Monoclinic KScTi2O6 from first principles

The starting structure is a calculated one from the Alexandria database (agm004974820).

The geometry is from HSE06 (our DFT code, 420 eV cutoff) under symmetry constraints. Values from r2SCAN (our DFT code) and the machine-learned potential MACE-MPA-0 follow a separate relaxation.

Computing times, on virtual CPUs of a shared Intel Xeon server
Method | k-points | One run
HSE06 (our DFT code) | 3×3×4 | 1.9 min on 2 CPUs
HSE06 (VASP) | 2×2×3 | not given
r2SCAN (our DFT code) | 3×3×4 | 1.8 min on 1 CPU
r2SCAN+D3(BJ)-ATM (our DFT code) | 3×3×4 | 62 s on 1 CPU
HISS (our DFT code) | 2×2×2 | 2 min on 1 CPU
MACE-MPA-0 | n/a | under 1 s on 1 CPU
One run is the wall time to compute the 20-atom cell from scratch, at fixed geometry with those k-points, plus any analysis of its bands, orbitals and charges, which differs between methods. Semilocal runs correct the energies, forces and stresses of HSE06 (VASP) for a coarse k-mesh, and a single run's time leaves them out.

The crystal is monoclinic (C2/c). Its primitive cell in extended XYZ format, in Å:
20
Lattice="4.6519 -5.8366 -0.0028 4.6519 5.8366 -0.0028 -2.4885 0 5.8517" pbc="T T T"
O 5.324 -2.484 0.24
O 1.491 2.484 5.606
O 2.735 -2.484 2.68
O 4.08 2.484 3.166
O 4.635 -0.407 2.584
O 2.181 0.407 3.263
O 3.425 -0.407 0.337
O 3.391 0.407 5.509
O -0.394 1.072 4.181
O 7.209 -1.072 1.665
O 5.965 1.072 4.591
O 0.851 -1.072 1.255
K 4.03 -4.602 1.46
K 2.786 4.602 4.386
Sc 4.03 3.469 1.46
Sc 2.786 -3.469 4.386
Ti 5.564 -0.873 0.961
Ti 1.251 0.873 4.885
Ti 2.496 -0.873 1.959
Ti 4.32 0.873 3.887

K has 6 O at 2.73 to 2.77 Å; Sc has 4 O at 1.97 Å; Ti has 5 O at 1.78 to 2.28 Å.

Property | HSE06 | r2SCAN | MACE-MPA-0
Band gap (eV) | 5.07 | 3.83 | n/a
Formation energy (eV/atom) | −3.100 | −3.197 | −3.111
Volume per atom (Å³) | 15.88 | 15.82 | 16.19
Bulk modulus (GPa) | n/a | n/a | 59
Harmonic-mean electron mass (m_e) | n/a | 1.841 | n/a
Harmonic-mean hole mass (m_e) | n/a | 2.74 | n/a

In HSE06 the gap is nearly direct.

At 0 K, PBEsol in our DFT code finds no imaginary vibration at the zone centre.